Relaxed structures: Ag2PbO2

In Ag2PbO2, every Ag atom was replaced by Li, Na or Cu. Each began in the structure of Ag2PbO2, and the atoms and the lattice relaxed within its symmetry.

Ag2PbO2 (C2/c), relaxed in SCAN (VASP):
{"group": "C2/c", "cell": {"a": 8.641, "b": 8.82, "c": 6.044, "beta": 131.08}, "sites": [["Ag", "4b", 0, 0.5, 0], ["Ag", "4c", 0.25, 0.25, 0], ["O", "8f", 0.1923, 0.0554, 0.7599], ["Pb", "4e", 0, 0.121, 0.25]]}

Ag2PbO2 (C2/c), relaxed in vdW-DF2 (SIESTA):
{"group": "C2/c", "cell": {"a": 9.171, "b": 9.559, "c": 6.525, "beta": 132.65}, "sites": [["Ag", "4b", 0, 0.5, 0], ["Ag", "4d", 0.25, 0.25, 0.5], ["O", "8f", 0.1959, 0.0627, 0.2672], ["Pb", "4e", 0, 0.1063, 0.75]]}

Li2PbO2 (C2/c), unstable to distortion according to a learned potential, relaxed in r2SCAN (VASP):
{"group": "C2/c", "cell": {"a": 7.178, "b": 8.848, "c": 5.684, "beta": 127.7}, "sites": [["Li", "4b", 0, 0.5, 0], ["Li", "4d", 0.25, 0.25, 0.5], ["O", "8f", 0.2445, 0.0555, 0.5865], ["Pb", "4e", 0, 0.1113, 0.75]]}

Li2PbO2 (C2/c), unstable to distortion according to a learned potential, relaxed in SCAN (VASP):
{"group": "C2/c", "cell": {"a": 7.145, "b": 8.825, "c": 5.666, "beta": 127.46}, "sites": [["Li", "4b", 0, 0.5, 0], ["Li", "4c", 0.25, 0.25, 0], ["O", "8f", 0.2445, 0.0557, 0.0899], ["Pb", "4e", 0, 0.1117, 0.25]]}

Na2PbO2 (C2/c), unstable to distortion according to a learned potential, relaxed in r2SCAN (VASP):
{"group": "C2/c", "cell": {"a": 7.44, "b": 10.354, "c": 6.018, "beta": 124.28}, "sites": [["Na", "4b", 0, 0.5, 0], ["Na", "4c", 0.25, 0.25, 0], ["O", "8f", 0.2225, 0.0472, 0.0653], ["Pb", "4e", 0, 0.0881, 0.25]]}

Na2PbO2 (C2/c), unstable to distortion according to a learned potential, relaxed in SCAN (VASP):
{"group": "C2/c", "cell": {"a": 7.378, "b": 10.339, "c": 5.987, "beta": 123.88}, "sites": [["Na", "4b", 0, 0.5, 0], ["Na", "4c", 0.25, 0.25, 0], ["O", "8f", 0.2229, 0.0476, 0.0681], ["Pb", "4e", 0, 0.0882, 0.25]]}

Na2PbO2 (C2/c), unstable to distortion according to a learned potential, relaxed in vdW-DF2 (SIESTA):
{"group": "C2/c", "cell": {"a": 7.811, "b": 10.622, "c": 6.36, "beta": 125.18}, "sites": [["Na", "4b", 0, 0.5, 0], ["Na", "4c", 0.25, 0.25, 0], ["O", "8f", 0.2307, 0.0508, 0.0735], ["Pb", "4e", 0, 0.0849, 0.25]]}

Cu2PbO2 (C2/c), relaxed in SCAN (VASP):
{"group": "C2/c", "cell": {"a": 8.131, "b": 8.31, "c": 5.971, "beta": 132.47}, "sites": [["Cu", "4b", 0, 0.5, 0], ["Cu", "4c", 0.25, 0.25, 0], ["O", "8f", 0.2132, 0.0692, 0.7901], ["Pb", "4e", 0, 0.1281, 0.25]]}

Cu2PbO2 (C2/c), relaxed in vdW-DF2 (SIESTA):
{"group": "C2/c", "cell": {"a": 8.634, "b": 8.819, "c": 6.253, "beta": 132.0}, "sites": [["Cu", "4b", 0, 0.5, 0], ["Cu", "4c", 0.25, 0.25, 0], ["O", "8f", 0.1744, 0.3262, 0.2052], ["Pb", "4e", 0, 0.1352, 0.25]]}

Na2PbO2 (C2/c), held on the lattice of Ag2PbO2, relaxed in r2SCAN (VASP):
{"group": "C2/c", "cell": {"a": 8.671, "b": 8.9, "c": 6.089, "beta": 131.18}, "sites": [["Na", "4b", 0, 0.5, 0], ["Na", "4c", 0.25, 0.25, 0], ["O", "8f", 0.1913, 0.0512, 0.7643], ["Pb", "4e", 0, 0.1116, 0.25]]}

Na2PbO2 (C2/c), held on the lattice of Ag2PbO2, relaxed in SCAN (VASP):
{"group": "C2/c", "cell": {"a": 8.641, "b": 8.819, "c": 6.044, "beta": 131.07}, "sites": [["Na", "4b", 0, 0.5, 0], ["Na", "4c", 0.25, 0.25, 0], ["O", "8f", 0.1915, 0.0515, 0.7596], ["Pb", "4e", 0, 0.1131, 0.25]]}

Na2PbO2 (C2/c), held on the lattice of Ag2PbO2, relaxed in vdW-DF2 (SIESTA):
{"group": "C2/c", "cell": {"a": 9.174, "b": 9.558, "c": 6.525, "beta": 132.66}, "sites": [["Na", "4b", 0, 0.5, 0], ["Na", "4c", 0.25, 0.25, 0], ["O", "8f", 0.1996, 0.0608, 0.7791], ["Pb", "4e", 0, 0.0986, 0.25]]}
